Crystal record: Zr2Mo3Ni (R-3m)

This crystal was derived from Zr2Fe3Ni (R-3m) by replacing Fe by Mo.

Method
Our DFT code relaxed the cell in r2SCAN, with our DFT code's soft PAW datasets, plane waves to 500 eV, Gaussian smearing of 0.1 eV. A copy was also relaxed with the hybrid HSE06 (our DFT code), PBEsol (VASP) and the machine-learned potential SevenNet-l3i5.

Computing times, on virtual CPUs of a shared AMD EPYC server
Method | k-points | One run
r2SCAN (our DFT code) | 10×10×10 | 70 s on 1 CPU
r2SCAN (VASP) | 10×10×10 | not given
PBEsol (VASP) | 10×10×10 | not given
r2SCAN+rVV10 (our DFT code) | 10×10×10 | 40 s on 1 CPU
HSE06 (our DFT code) | 8×8×8 | 45 s on 6 CPUs
SevenNet-l3i5 | n/a | under 1 s on 1 CPU
One run is the wall time to compute the 6-atom cell from scratch, at fixed geometry with those k-points, plus any analysis of its bands, orbitals and charges, which differs between methods.

The properties listed below are for a state with no moment on Ni. HSE06 tends to make a metal's bands too wide and its moments too large, so a GGA is often nearer to measurement. The density of states is a broadened average over interpolated bands, and can be 20% or more from the value at the Fermi level itself.

Structure
{"space_group": "R-3m (No. 166, hexagonal axes)", "abc_angstrom": [5.159, 5.159, 13.372], "angles": [90, 90, 120], "sites": [["Mo", "9d", 0, 0.5, 0.5], ["Ni", "3a", 0, 0, 0], ["Zr", "6c", 0, 0, 0.3739]]}

Stability
At 0 K, SevenNet-l3i5 finds no imaginary vibration in a supercell of 48 atoms.

Properties
Property | r2SCAN | HSE06 | PBEsol | SevenNet-l3i5
Formation energy (eV/atom) | −0.134 | −0.077 | −0.152 | −0.190
Volume per atom (Å³) | 17.13 | 16.93 | 16.75 | 17.45
Bulk modulus (GPa) | n/a | n/a | n/a | 170
Density of states at E_F (states/eV per atom) | 1.00 | 0.75 | 1.08 | n/a

It has no band gap in r2SCAN, and the states at the Fermi level are mainly Mo d and Zr d. It has none in HSE06 either.